BeZn3SeTe3 (Pmm2)

This crystal was built from MgZn3SeTe3 (Pmm2; itself made from ZnTe by substitution) by replacing Mg by Be.

The geometry is from r2SCAN (our DFT code, 500 eV cutoff) under symmetry constraints. Single-point runs followed with the hybrid HSE06 (our DFT code) and PBEsol+SOC (GPAW). Values from PBEsol (our DFT code) follow a separate relaxation.

Computing times, on virtual CPUs of a shared AMD EPYC server
Method | k-points | One run
r2SCAN (our DFT code) | 6×3×5 | 63 s on 1 CPU
PBEsol (our DFT code) | 6×3×5 | 32 s on 1 CPU
PBEsol+SOC (GPAW) | 6×3×5 | not given
r2SCAN+rVV10 (our DFT code) | 6×3×5 | 26 s on 1 CPU
B1WC (VASP) | 4×2×3 | not given
HSE06 (our DFT code) | 4×2×3 | 62 s on 1 CPU
One run is the wall time to compute the 8-atom cell from scratch, at fixed geometry with those k-points, plus any analysis of its bands, orbitals and charges, which differs between methods.

The crystal is orthorhombic (Pmm2). Its primitive cell in extended XYZ format, in Å:
8
Lattice="4.1546 0 0 0 8.3729 0 0 0 5.8599" pbc="T T T"
Be 2.077 4.186 0.117
Zn 0 2.283 2.869
Zn 0 6.09 2.869
Zn 2.077 0 5.819
Se 0 4.186 1.293
Te 0 0 1.537
Te 2.077 2.258 4.469
Te 2.077 6.115 4.469

Be has 2 Se at 2.39 and 2 Te at 2.45 Å.

Property | Method and value
Band gap (eV) | r2SCAN gives 1.83, HSE06 gives 2.24, PBEsol gives 1.31, PBEsol+SOC gives 1.07
Formation energy (eV/atom) | r2SCAN gives −0.585, PBEsol gives −0.434
Volume per atom (Å³) | r2SCAN gives 25.48, PBEsol gives 24.88
Mean static permittivity | r2SCAN gives 10.2, PBEsol gives 10.9
Bulk modulus (GPa) | PBEsol gives 55
Harmonic-mean electron mass (m_e) | r2SCAN gives 0.197, PBEsol gives 0.159, PBEsol+SOC gives 0.129
Harmonic-mean hole mass (m_e) | PBEsol+SOC gives 0.20
Mean electronic permittivity | r2SCAN gives 7.33, PBEsol gives 8.36
Shear modulus (GPa) | PBEsol gives 28
Debye temperature from elasticity (K) | PBEsol gives 256

In r2SCAN the gap is nearly direct; the valence edge is mainly Te p.

At 0 K, r2SCAN finds no imaginary vibration at the zone centre.